Relaxed structures: LaAlSiO5

In LaAlSiO5, every Si atom was replaced by Ti or Hf. Each began in the structure of LaAlSiO5, and the atoms and the lattice relaxed within its symmetry.

LaAlSiO5 (C2/c), relaxed in r2SCAN (VASP):
{"group": "C2/c", "cell": {"a": 6.594, "b": 8.784, "c": 6.771, "beta": 110.9}, "sites": [["Al", "4a", 0, 0, 0], ["La", "4e", 0, 0.3301, 0.75], ["O", "4e", 0, 0.0661, 0.75], ["O", "8f", 0.1008, 0.2034, 0.1113], ["O", "8f", 0.1803, 0.4234, 0.4174], ["Si", "4e", 0, 0.3123, 0.25]]}

LaAlSiO5 (C2/c), relaxed in LAK (VASP):
{"group": "C2/c", "cell": {"a": 6.644, "b": 8.832, "c": 6.803, "beta": 110.92}, "sites": [["Al", "4a", 0, 0, 0], ["La", "4e", 0, 0.3303, 0.75], ["O", "4e", 0, 0.0656, 0.75], ["O", "8f", 0.0996, 0.203, 0.1117], ["O", "8f", 0.1792, 0.4223, 0.4157], ["Si", "4e", 0, 0.3115, 0.25]]}

LaAlTiO5 (C2/c), relaxed in PBEsol (VASP):
{"group": "C2/c", "cell": {"a": 6.801, "b": 8.953, "c": 7.077, "beta": 112.94}, "sites": [["Al", "4a", 0, 0, 0], ["La", "4e", 0, 0.3181, 0.75], ["O", "4e", 0, 0.0613, 0.75], ["O", "8f", 0.1055, 0.2008, 0.0949], ["O", "8f", 0.1954, 0.4376, 0.4189], ["Ti", "4e", 0, 0.313, 0.25]]}

LaAlHfO5 (C2/c), relaxed in PBEsol (VASP):
{"group": "C2/c", "cell": {"a": 7.397, "b": 8.159, "c": 7.606, "beta": 115.1}, "sites": [["Al", "4d", 0.25, 0.25, 0.5], ["Hf", "4e", 0, 0.0068, 0.75], ["La", "4e", 0, 0.4335, 0.75], ["O", "4e", 0, 0.2552, 0.25], ["O", "8f", 0.0805, 0.169, 0.6109], ["O", "8f", 0.2075, 0.4624, 0.5637]]}

LaAlHfO5 (C2/c), relaxed in LAK (VASP):
{"group": "C2/c", "cell": {"a": 7.457, "b": 8.25, "c": 7.707, "beta": 115.25}, "sites": [["Al", "4d", 0.25, 0.25, 0.5], ["Hf", "4e", 0, 0.0089, 0.75], ["La", "4e", 0, 0.4341, 0.75], ["O", "4e", 0, 0.2525, 0.25], ["O", "8f", 0.0827, 0.1685, 0.6126], ["O", "8f", 0.2097, 0.4602, 0.5627]]}

LaAlTiO5 (C2/c), held on the lattice of LaAlSiO5, relaxed in r2SCAN (VASP):
{"group": "C2/c", "cell": {"a": 6.594, "b": 8.784, "c": 6.771, "beta": 110.89}, "sites": [["Al", "4a", 0, 0, 0], ["La", "4e", 0, 0.3268, 0.75], ["O", "4e", 0, 0.0645, 0.75], ["O", "8f", 0.1137, 0.1948, 0.0976], ["O", "8f", 0.1922, 0.4306, 0.4391], ["Ti", "4e", 0, 0.3098, 0.25]]}

LaAlTiO5 (C2/c), held on the lattice of LaAlSiO5, relaxed in PBEsol (VASP):
{"group": "C2/c", "cell": {"a": 6.572, "b": 8.777, "c": 6.763, "beta": 110.91}, "sites": [["Al", "4a", 0, 0, 0], ["La", "4e", 0, 0.3269, 0.75], ["O", "4e", 0, 0.0658, 0.75], ["O", "8f", 0.1144, 0.196, 0.0976], ["O", "8f", 0.1908, 0.4322, 0.4393], ["Ti", "4e", 0, 0.3108, 0.25]]}
